Orthorhombic Sr3Ru2SnO9 from first principles

The starting structure is that of SrRuO3 (Pm-3m), with 1/3 of the Ru replaced by Sn in one ordered arrangement.

The geometry is from PBE (VASP, 520 eV cutoff) under symmetry constraints. Values from the machine-learned potential MACE-MPA-0 follow a separate relaxation.

Computing times, on virtual CPUs of a shared server
Method | k-points | One run
PBE (VASP) | 6×6×8 | 4.5 min on 16 CPUs
MACE-MPA-0 | n/a | under 1 s on 1 CPU
One run is the wall time to compute the 15-atom cell from scratch, at fixed geometry with those k-points, plus any analysis of its bands, orbitals and charges, which differs between methods.

A machine-learned potential finds that this structure, once disturbed, distorts and gains at least 17 meV per atom. The density of states is a broadened average over interpolated bands, and can be 20% or more from the value at the Fermi level itself. PBE often misses the gap of magnetic compounds like this one. Bulk Sr3Ru2SnO9 was computed with parallel spins. At its relaxed geometry under PBE, one antiparallel start ends about 85 meV per magnetic atom higher, and no other order was tried.

The crystal is orthorhombic (Cmmm). Its primitive cell in fractional coordinates:
a, b, c = 8.985, 8.985, 4.019 Å; α, β, γ = 90°, 90°, 143.08°
O 0.8322 0.1678 0.5
O 0 0.5 0
O 0.5 0 0
O 0.1678 0.8322 0.5
O 0.3313 0.1602 0
O 0.8398 0.6687 0
O 0.5 0.5 0.5
O 0.6687 0.8398 0
O 0.1602 0.3313 0
Sr 0.6689 0.3311 0.5
Sr 0 0 0.5
Sr 0.3311 0.6689 0.5
Ru 0.8305 0.1695 0
Ru 0.1695 0.8305 0
Sn 0.5 0.5 0

At 0 K, MACE-MPA-0 finds it unstable, with imaginary vibration at the zone centre (down to 97i cm⁻¹).

Formation energy (eV/atom): PBE gives −1.895, MACE-MPA-0 gives −2.013
Spin moment per atom (μB): PBE gives 0.28
Volume per atom (Å³): PBE gives 12.99, MACE-MPA-0 gives 13.07
Density of states within 0.4 eV of E_F (states/eV per atom): PBE gives 0.31

It has no band gap in PBE, and the states at the Fermi level are mainly Ru d and O p.